Relaxed structures: Zr2Ti2VN5

One point defect at a time was put into Zr2Ti2VN5: N vacancy (next to 2 Ti and 4 Zr); V-on-Zr antisite (site 1 of 2). The perfect cell has 50 atoms. Its lattice was held, and the atoms relaxed.

Zr2Ti2VN5 (I4mm), relaxed in r2SCAN+D3(BJ)-ATM:
{"group": "I4mm", "cell": {"a": 3.09, "c": 21.897}, "sites": [["N", "2a", 0, 0, 0.0982], ["N", "2a", 0, 0, 0.3012], ["N", "2a", 0, 0, 0.4971], ["N", "2a", 0, 0, 0.7008], ["N", "2a", 0, 0, 0.9026], ["Ti", "2a", 0, 0, 0.2], ["Ti", "2a", 0, 0, 0.993], ["V", "2a", 0, 0, 0.4045], ["Zr", "2a", 0, 0, 0.5991], ["Zr", "2a", 0, 0, 0.8032]]}

A neutral N vacancy (next to 2 Ti and 4 Zr) in Zr2Ti2VN5 (I4mm), 50-atom cell, relaxed in r2SCAN:
{"group": "I4", "cell": {"a": 6.924, "c": 21.953}, "sites": [["N", "2a", 0, 0, 0.1005], ["N", "2a", 0, 0, 0.2971], ["N", "2a", 0, 0, 0.5013], ["N", "2a", 0, 0, 0.7021], ["N", "8c", 0.0989, 0.6981, 0.3977], ["N", "8c", 0.0998, 0.6993, 0.6021], ["N", "8c", 0.1006, 0.701, 0.7966], ["N", "8c", 0.1021, 0.7001, 0.001], ["N", "8c", 0.1121, 0.7113, 0.2027], ["Ti", "2a", 0, 0, 0.0023], ["Ti", "2a", 0, 0, 0.7884], ["Ti", "8c", 0.094, 0.696, 0.2935], ["Ti", "8c", 0.1003, 0.6964, 0.4994], ["V", "2a", 0, 0, 0.2048], ["V", "8c", 0.0845, 0.6673, 0.7055], ["Zr", "2a", 0, 0, 0.3997], ["Zr", "2a", 0, 0, 0.6051], ["Zr", "8c", 0.1006, 0.6998, 0.1028], ["Zr", "8c", 0.1026, 0.6979, 0.8987]]}

A neutral N vacancy (next to 2 Ti and 4 Zr) in Zr2Ti2VN5 (I4mm), 50-atom cell, relaxed in PBEsol:
{"group": "I4", "cell": {"a": 6.881, "c": 21.743}, "sites": [["N", "2a", 0, 0, 0.1011], ["N", "2a", 0, 0, 0.2964], ["N", "2a", 0, 0, 0.5009], ["N", "2a", 0, 0, 0.702], ["N", "8c", 0.0986, 0.6978, 0.398], ["N", "8c", 0.1, 0.6994, 0.6023], ["N", "8c", 0.1016, 0.7009, 0.7961], ["N", "8c", 0.1021, 0.7008, 0.0006], ["N", "8c", 0.1115, 0.7085, 0.2029], ["Ti", "2a", 0, 0, 0.0035], ["Ti", "2a", 0, 0, 0.7889], ["Ti", "8c", 0.0962, 0.6956, 0.2946], ["Ti", "8c", 0.1006, 0.6963, 0.4996], ["V", "2a", 0, 0, 0.2041], ["V", "8c", 0.0877, 0.67, 0.705], ["Zr", "2a", 0, 0, 0.3993], ["Zr", "2a", 0, 0, 0.6044], ["Zr", "8c", 0.1006, 0.6996, 0.1026], ["Zr", "8c", 0.1029, 0.6978, 0.8984]]}

A neutral N vacancy (next to 2 Ti and 4 Zr) in Zr2Ti2VN5 (I4mm), 50-atom cell, relaxed in r2SCAN+D3(BJ)-ATM:
{"group": "I4", "cell": {"a": 6.91, "c": 21.897}, "sites": [["N", "2a", 0, 0, 0.1006], ["N", "2a", 0, 0, 0.2971], ["N", "2a", 0, 0, 0.5013], ["N", "2a", 0, 0, 0.7021], ["N", "8c", 0.0987, 0.6981, 0.3977], ["N", "8c", 0.0998, 0.6993, 0.6021], ["N", "8c", 0.1007, 0.701, 0.7965], ["N", "8c", 0.1022, 0.7001, 0.001], ["N", "8c", 0.1122, 0.7113, 0.2027], ["Ti", "2a", 0, 0, 0.0024], ["Ti", "2a", 0, 0, 0.7886], ["Ti", "8c", 0.0943, 0.696, 0.2937], ["Ti", "8c", 0.1004, 0.6964, 0.4994], ["V", "2a", 0, 0, 0.2047], ["V", "8c", 0.0847, 0.6677, 0.7053], ["Zr", "2a", 0, 0, 0.3997], ["Zr", "2a", 0, 0, 0.605], ["Zr", "8c", 0.1005, 0.6998, 0.1029], ["Zr", "8c", 0.1024, 0.6983, 0.8987]]}

A neutral V-on-Zr antisite (site 1 of 2) in Zr2Ti2VN5 (I4mm), 50-atom cell, spin-polarized, relaxed in r2SCAN:
{"group": "I4", "cell": {"a": 6.924, "c": 21.953}, "sites": [["N", "2a", 0, 0, 0.0979], ["N", "2a", 0, 0, 0.3011], ["N", "2a", 0, 0, 0.4981], ["N", "2a", 0, 0, 0.6977], ["N", "2a", 0, 0, 0.9022], ["N", "8c", 0.0987, 0.7064, 0.4009], ["N", "8c", 0.0996, 0.6989, 0.8013], ["N", "8c", 0.0997, 0.7002, 0.5971], ["N", "8c", 0.1001, 0.6998, 0.1997], ["N", "8c", 0.1005, 0.6992, 0.0031], ["Ti", "2a", 0, 0, 0.5925], ["Ti", "2a", 0, 0, 0.8002], ["Ti", "8c", 0.0953, 0.7053, 0.3023], ["Ti", "8c", 0.1001, 0.6992, 0.0928], ["V", "2a", 0, 0, 0.004], ["V", "2a", 0, 0, 0.3963], ["V", "8c", 0.0971, 0.7055, 0.5024], ["Zr", "2a", 0, 0, 0.1991], ["Zr", "8c", 0.0995, 0.7009, 0.6996], ["Zr", "8c", 0.1052, 0.698, 0.9036]]}

A neutral V-on-Zr antisite (site 1 of 2) in Zr2Ti2VN5 (I4mm), 50-atom cell, spin-polarized, relaxed in PBEsol:
{"group": "I4", "cell": {"a": 6.881, "c": 21.743}, "sites": [["N", "2a", 0, 0, 0.097], ["N", "2a", 0, 0, 0.3015], ["N", "2a", 0, 0, 0.4965], ["N", "2a", 0, 0, 0.6986], ["N", "2a", 0, 0, 0.9023], ["N", "8c", 0.0985, 0.6974, 0.0028], ["N", "8c", 0.0985, 0.7111, 0.4018], ["N", "8c", 0.099, 0.701, 0.5963], ["N", "8c", 0.0992, 0.6993, 0.801], ["N", "8c", 0.1001, 0.6998, 0.1992], ["Ti", "2a", 0, 0, 0.5937], ["Ti", "2a", 0, 0, 0.8015], ["Ti", "8c", 0.0976, 0.7037, 0.3024], ["Ti", "8c", 0.1016, 0.7013, 0.0931], ["V", "2a", 0, 0, 0.0032], ["V", "2a", 0, 0, 0.393], ["V", "8c", 0.0954, 0.7179, 0.5039], ["Zr", "2a", 0, 0, 0.2003], ["Zr", "8c", 0.1, 0.7, 0.6989], ["Zr", "8c", 0.1041, 0.6967, 0.9037]]}

A neutral V-on-Zr antisite (site 1 of 2) in Zr2Ti2VN5 (I4mm), 50-atom cell, spin-polarized, relaxed in r2SCAN+D3(BJ)-ATM:
{"group": "I4", "cell": {"a": 6.91, "c": 21.897}, "sites": [["N", "2a", 0, 0, 0.0979], ["N", "2a", 0, 0, 0.3012], ["N", "2a", 0, 0, 0.4981], ["N", "2a", 0, 0, 0.6979], ["N", "2a", 0, 0, 0.902], ["N", "8c", 0.0987, 0.7066, 0.4009], ["N", "8c", 0.0995, 0.6991, 0.8013], ["N", "8c", 0.0997, 0.7003, 0.597], ["N", "8c", 0.1001, 0.6998, 0.1996], ["N", "8c", 0.1004, 0.6991, 0.0031], ["Ti", "2a", 0, 0, 0.5925], ["Ti", "2a", 0, 0, 0.8003], ["Ti", "8c", 0.0959, 0.7048, 0.3022], ["Ti", "8c", 0.1002, 0.6993, 0.093], ["V", "2a", 0, 0, 0.0038], ["V", "2a", 0, 0, 0.3964], ["V", "8c", 0.0974, 0.7054, 0.5024], ["Zr", "2a", 0, 0, 0.1992], ["Zr", "8c", 0.0996, 0.7007, 0.6996], ["Zr", "8c", 0.105, 0.6978, 0.9036]]}
